Relaxed structures: Zr2N

Films of Zr2N with (001) faces were cut to different thicknesses. Each has the bulk's composition, and bare surfaces. The in-plane lattice was held at the bulk's, and all atoms relaxed.

The (001) surface of Zr2N (P42/mnm), 4.9 Å film, relaxed in PBEsol (VASP):
9
Lattice="5.3715 0 0 0 5.3715 0 0 0 16.2749" pbc="T T F"
Zr 4.148 1.224 6.642
N 2.686 2.686 6.568
Zr 1.224 4.148 6.642
N 0 0 8.137
Zr 1.574 1.574 8.137
Zr 3.798 3.798 8.137
Zr 4.148 1.224 9.632
Zr 1.224 4.148 9.632
N 2.686 2.686 9.707

The (001) surface of Zr2N (P42/mnm), 6.5 Å film, relaxed in PBEsol (VASP):
12
Lattice="5.3715 0 0 0 5.3715 0 0 0 17.9124" pbc="T T F"
Zr 4.129 1.242 6.609
N 2.686 2.686 6.607
Zr 1.242 4.129 6.609
N 0 0 7.992
Zr 1.569 1.569 8.187
Zr 3.802 3.802 8.187
Zr 4.255 1.117 9.725
Zr 1.117 4.255 9.725
N 2.686 2.686 9.921
N 0 0 11.305
Zr 1.443 1.443 11.304
Zr 3.928 3.928 11.304

The (001) surface of Zr2N (P42/mnm), 8.2 Å film, relaxed in PBEsol (VASP):
15
Lattice="5.3715 0 0 0 5.3715 0 0 0 19.5498" pbc="T T F"
Zr 4.151 1.221 6.615
N 2.686 2.686 6.607
Zr 1.221 4.151 6.615
N 0 0 8.033
Zr 1.576 1.576 8.156
Zr 3.796 3.796 8.156
Zr 4.263 1.109 9.775
N 2.686 2.686 9.775
Zr 1.109 4.263 9.775
Zr 1.576 1.576 11.394
Zr 3.796 3.796 11.394
N 0 0 11.517
Zr 4.151 1.221 12.935
N 2.686 2.686 12.943
Zr 1.221 4.151 12.935
